Relaxed structures: Ce2Pt2In

In Ce2Pt2In, a fraction x of the Pt atoms was replaced by Cu. Every composition used one cell of 10 atoms with 4 of these sites, and the atoms and the lattice relaxed.

Ce2Pt2In (P4/mbm), relaxed in r2SCAN:
{"group": "P4/mbm", "cell": {"a": 7.824, "c": 3.742}, "sites": [["Ce", "4g", 0.1732, 0.6732, 0], ["In", "2b", 0, 0, 0.5], ["Pt", "4h", 0.1309, 0.3691, 0.5]]}

Ce2Pt2In (P4/mbm), relaxed in PBEsol:
{"group": "P4/mbm", "cell": {"a": 7.729, "c": 3.718}, "sites": [["Ce", "4g", 0.1724, 0.6724, 0], ["In", "2b", 0, 0, 0.5], ["Pt", "4h", 0.1312, 0.3688, 0.5]]}

Ce2CuPtIn (Pmc21), relaxed in PBEsol:
{"group": "Pmc2_1", "cell": {"a": 3.758, "b": 7.617, "c": 7.623}, "sites": [["Ce", "2a", 0, 0.0697, 0.1747], ["Ce", "2a", 0, 0.4209, 0.8235], ["Cu", "2b", 0.5, 0.3759, 0.1273], ["In", "2b", 0.5, 0.2566, 0.4949], ["Pt", "2b", 0.5, 0.1302, 0.8796]]}

Ce4Cu3PtIn2 (Amm2), relaxed in PBEsol:
{"group": "Amm2", "cell": {"a": 3.744, "b": 10.716, "c": 10.747}, "sites": [["Ce", "2a", 0, 0, 0.1743], ["Ce", "2a", 0, 0, 0.8222], ["Ce", "4d", 0, 0.176, 0.5027], ["Cu", "2b", 0.5, 0, 0.3732], ["Cu", "4e", 0.5, 0.1189, 0.9996], ["In", "4e", 0.5, 0.2467, 0.2524], ["Pt", "2b", 0.5, 0, 0.6208]]}

Ce2Cu2In (P4/mbm), relaxed in r2SCAN:
{"group": "P4/mbm", "cell": {"a": 7.657, "c": 3.752}, "sites": [["Ce", "4g", 0.1763, 0.6763, 0], ["Cu", "4h", 0.1186, 0.3814, 0.5], ["In", "2b", 0, 0, 0.5]]}

Ce2Cu2In (P4/mbm), relaxed in PBEsol:
{"group": "P4/mbm", "cell": {"a": 7.571, "c": 3.706}, "sites": [["Ce", "4g", 0.1767, 0.6767, 0], ["Cu", "4h", 0.119, 0.381, 0.5], ["In", "2b", 0, 0, 0.5]]}
